ZrAuAl2 (P4/mmm)

This crystal was derived from ZrAuGa2 (P4/mmm) by replacing Ga by Al.

Structure relaxed by r2SCAN in our DFT code. Relaxed separately: the hybrid HSE06 (our DFT code).

Computing times, on virtual CPUs of a shared AMD EPYC server
Method | k-points | One run
r2SCAN (our DFT code) | 9×9×9 | 25 s on 1 CPU
OFR2 (VASP) | 9×9×9 | not given
LAK (VASP) | 9×9×9 | not given
HSE06 (our DFT code) | 7×7×7 | 34 s on 2 CPUs
One run is the wall time to compute the 4-atom cell from scratch, at fixed geometry with those k-points, plus any analysis of its bands, orbitals and charges, which differs between methods.

The plasma energy is the unscreened one, from the bands' slopes on the Fermi surface, which was sampled on a fine grid of its own, and not on the k-mesh. It is not the plasmon's energy, which is shifted by transitions between bands. Among metals that have been measured, Drude fits to optical data mostly come within 10% of such values for simple and noble metals. They are up to about 40% lower for transition metals and their compounds, and lower still for strongly correlated ones. The mean over directions is a root mean square. Spin-orbit coupling can matter with Au: in tests on metals with 5d elements, it lowered the plasma energy by 5% typically and 17% at most. The resistivity is only the part that phonons cause in a perfect, ordered crystal, by the Boltzmann equation with harmonic phonons and no thermal expansion. In tests, half of 74 compounds measured 1.1 to 2 times r2SCAN's value, or 1.2 to 2.1 times PBEsol's, in part from their defects. A quarter measured more, carbides often several times as much, and a few about a third less than was computed. Spin-orbit coupling is left out, and can matter with Au: in tests with Ta, W, Re, Ir and Pt, leaving it out put the resistivity 4 to 36% low. The mean over directions is the inverse of the mean conductivity, and is near a polycrystal's value. HSE06 tends to make a metal's bands too wide and its moments too large, so a GGA is often nearer to measurement.

The crystal is tetragonal, P4/mmm (No. 123), with a = 4.181 Å, c = 3.976 Å. Its sites are Al 2e (0, 1/2, 1/2); Zr 1a (0, 0, 0); Au 1c (1/2, 1/2, 0).

Property | r2SCAN | HSE06
Formation energy (eV/atom) | −0.610 | −0.616
Volume per atom (Å³) | 17.38 | 17.40
Resistivity from phonons at 300 K (mean over directions), in μΩ cm | 15.5 | n/a
Drude plasma energy (mean over directions), in eV | 5.21 | n/a

It has no band gap in r2SCAN, and the states at the Fermi level are mainly Zr d and Al p. It has none in HSE06 either.

At 0 K, r2SCAN finds no imaginary vibration in a supercell of 108 atoms, though the machine-learned potential PET-OMAD-S finds it unstable, with imaginary vibration in a supercell of 32 atoms (down to 83i cm⁻¹).